LaEr2In (P4/mmm)

This crystal was modelled from LaY2In (P4/mmm) by replacing Y by Er.

Method
The geometry is from PBEsol (our DFT code, 420 eV cutoff) under symmetry constraints. Values from the machine-learned potential MACE-MPA-0 follow a separate relaxation.

Computing times, on virtual CPUs of a shared Intel Xeon server
Method | k-points | One run
PBEsol (our DFT code) | 11×11×4 | 1.8 min on 4 CPUs
MACE-MPA-0 | n/a | under 1 s on 1 CPU
One run is the wall time to compute the 4-atom cell from scratch, at fixed geometry with those k-points, plus any analysis of its bands, orbitals and charges, which differs between methods.

PBEsol: Without U the 4f levels lie too near the Fermi level. The density of states is a broadened average over interpolated bands, and can be 20% or more from the value at the Fermi level itself. The spins were started parallel, and another order may lie lower. A review of the runs doubts the density of states, formation energy and volume per atom from PBEsol (our DFT code), as the run may have ended in a false, metastable or unconverged electronic or spin state.

Properties
Property | PBEsol | MACE-MPA-0
Formation energy (eV/atom) | −0.263 | −0.244
Spin moment per atom (μB) | 1.24 | n/a
Volume per atom (Å³) | 29.85 | 29.94
Bulk modulus (GPa) | n/a | 52
Density of states at E_F (states/eV per atom) | 4.75 | n/a

It has no band gap in PBEsol, and the states at the Fermi level are mainly Er f. With 14×14×6 k-points in place of 11×11×4, PBEsol gives a formation energy of −0.311 eV/atom and a density of states at E_F of 3.67 states/eV per atom. All-electron PBEsol in the program FLEUR disagrees on the density of states at E_F, giving 9.09 states/eV per atom. r2SCAN in our DFT code has no result, as it didn't converge within the allowed steps. The hybrid HSE06 in our DFT code has no result, as its relaxation didn't settle in 14 steps.

Stability
At 0 K, MACE-MPA-0 finds no imaginary vibration in a supercell of 64 atoms.

Structure
data_LaEr2In
_symmetry_space_group_name_H-M 'P4/mmm'
_symmetry_Int_Tables_number 123
_cell_length_a 3.582
_cell_length_b 3.582
_cell_length_c 9.305
_cell_angle_alpha 90
_cell_angle_beta 90
_cell_angle_gamma 90
loop_
_atom_site_label
_atom_site_fract_x
_atom_site_fract_y
_atom_site_fract_z
Er1 0.5 0.5 0.283
In1 0 0 0.5
La1 0 0 0